Relaxed structures: CaTaGe

Films of CaTaGe with (101) faces were cut to different thicknesses. Each has the bulk's composition, and bare surfaces. Indices refer to the conventional cell of the ordered crystal (P4/nmm). The in-plane lattice was held at the bulk's, and all atoms relaxed.

CaTaGe (P4/nmm), relaxed in PBEsol:
{"group": "P4/nmm", "origin": 2, "cell": {"a": 4.017, "c": 7.95}, "sites": [["Ca", "2c", 0.25, 0.25, 0.6556], ["Ge", "2c", 0.25, 0.25, 0.2352], ["Ta", "2a", 0.25, 0.75, 0]]}

The (101) surface of CaTaGe (P4/nmm), 3.6 Å film, relaxed in r2SCAN:
6
Lattice="8.9689 0 0 0 4.0569 0 0 0 15.9056" pbc="T T F"
Ca 1.612 0 6.614
Ta 7.061 0 7.143
Ge 8.787 2.028 7.665
Ge 4.598 0 8.24
Ta 6.324 2.028 8.762
Ca 2.804 2.028 9.292

The (101) surface of CaTaGe (P4/nmm), 3.6 Å film, relaxed in PBEsol:
6
Lattice="8.9074 0 0 0 4.0175 0 0 0 15.9056" pbc="T T F"
Ca 1.609 0 6.628
Ta 7.06 0 7.158
Ge 8.738 2.009 7.74
Ge 4.556 0 8.166
Ta 6.234 2.009 8.747
Ca 2.777 2.009 9.278

The (101) surface of CaTaGe (P4/nmm), 7.2 Å film, relaxed in r2SCAN:
12
Lattice="8.9689 0 0 0 4.0569 0 0 0 19.4901" pbc="T T F"
Ca 1.611 0 6.697
Ta 6.946 0 7.209
Ge 8.654 2.028 7.548
Ge 4.454 0 7.944
Ta 6.201 2.028 8.889
Ca 2.876 2.028 9.556
Ca 8.688 0 9.934
Ta 5.364 0 10.601
Ge 7.111 2.028 11.546
Ge 2.911 0 11.943
Ta 4.618 2.028 12.281
Ca 0.984 2.028 12.793

The (101) surface of CaTaGe (P4/nmm), 7.2 Å film, relaxed in PBEsol:
12
Lattice="8.9074 0 0 0 4.0175 0 0 0 19.4901" pbc="T T F"
Ca 1.623 0 6.692
Ta 6.951 0 7.242
Ge 8.651 2.009 7.624
Ge 4.446 0 7.931
Ta 6.176 2.009 8.905
Ca 2.841 2.009 9.523
Ca 8.644 0 9.967
Ta 5.309 0 10.585
Ge 7.039 2.009 11.559
Ge 2.834 0 11.866
Ta 4.534 2.009 12.248
Ca 0.954 2.009 12.798

The (101) surface of CaTaGe (P4/nmm), 10.8 Å film, relaxed in r2SCAN:
18
Lattice="8.9689 0 0 0 4.0569 0 0 0 23.0746" pbc="T T F"
Ca 1.628 0 6.647
Ta 7.008 0 7.231
Ge 8.732 2.028 7.626
Ge 4.517 0 7.906
Ta 6.209 2.028 8.896
Ca 2.89 2.028 9.419
Ca 8.71 0 10.028
Ta 5.309 0 10.643
Ge 7.047 2.028 11.486
Ge 2.696 0 11.588
Ta 4.435 2.028 12.432
Ca 1.033 2.028 13.047
Ca 6.853 0 13.655
Ta 3.534 0 14.179
Ge 5.226 2.028 15.168
Ge 1.011 0 15.449
Ta 2.735 2.028 15.843
Ca 8.116 2.028 16.428

The (101) surface of CaTaGe (P4/nmm), 10.8 Å film, relaxed in PBEsol:
18
Lattice="8.9074 0 0 0 4.0175 0 0 0 23.0746" pbc="T T F"
Ca 1.634 0 6.662
Ta 6.995 0 7.257
Ge 8.697 2.009 7.675
Ge 4.499 0 7.925
Ta 6.174 2.009 8.909
Ca 2.867 2.009 9.421
Ca 8.659 0 10.042
Ta 5.274 0 10.643
Ge 6.997 2.009 11.493
Ge 2.68 0 11.581
Ta 4.402 2.009 12.432
Ca 1.018 2.009 13.032
Ca 6.809 0 13.654
Ta 3.503 0 14.166
Ge 5.177 2.009 15.15
Ge 0.979 0 15.399
Ta 2.682 2.009 15.817
Ca 8.043 2.009 16.413

The (101) surface of CaTaGe (P4/nmm), 14.3 Å film, relaxed in r2SCAN:
24
Lattice="8.9689 0 0 0 4.0569 0 0 0 26.6591" pbc="T T F"
Ca 1.632 0 6.636
Ta 6.998 0 7.211
Ge 8.728 2.028 7.603
Ge 4.513 0 7.876
Ta 6.218 2.028 8.881
Ca 2.897 2.028 9.417
Ca 8.709 0 10.021
Ta 5.313 0 10.631
Ge 7.047 2.028 11.474
Ge 2.734 0 11.584
Ta 4.426 2.028 12.433
Ca 1.041 2.028 12.988
Ca 6.881 0 13.671
Ta 3.497 0 14.226
Ge 5.189 2.028 15.075
Ge 0.875 0 15.185
Ta 2.609 2.028 16.028
Ca 8.182 2.028 16.638
Ca 5.026 0 17.242
Ta 1.705 0 17.778
Ge 3.409 2.028 18.783
Ge 8.163 0 19.056
Ta 0.924 2.028 19.448
Ca 6.29 2.028 20.023

The (101) surface of CaTaGe (P4/nmm), 14.3 Å film, relaxed in PBEsol:
24
Lattice="8.9074 0 0 0 4.0175 0 0 0 26.6591" pbc="T T F"
Ca 1.641 0 6.663
Ta 6.987 0 7.244
Ge 8.696 2.009 7.664
Ge 4.499 0 7.906
Ta 6.189 2.009 8.906
Ca 2.875 2.009 9.431
Ca 8.664 0 10.041
Ta 5.278 0 10.636
Ge 7.004 2.009 11.491
Ge 2.718 0 11.592
Ta 4.403 2.009 12.438
Ca 1.03 2.009 12.983
Ca 6.838 0 13.677
Ta 3.465 0 14.221
Ge 5.15 2.009 15.067
Ge 0.864 0 15.168
Ta 2.59 2.009 16.023
Ca 8.112 2.009 16.618
Ca 4.993 0 17.228
Ta 1.679 0 17.753
Ge 3.369 2.009 18.753
Ge 8.08 0 18.995
Ta 0.881 2.009 19.415
Ca 6.227 2.009 19.997
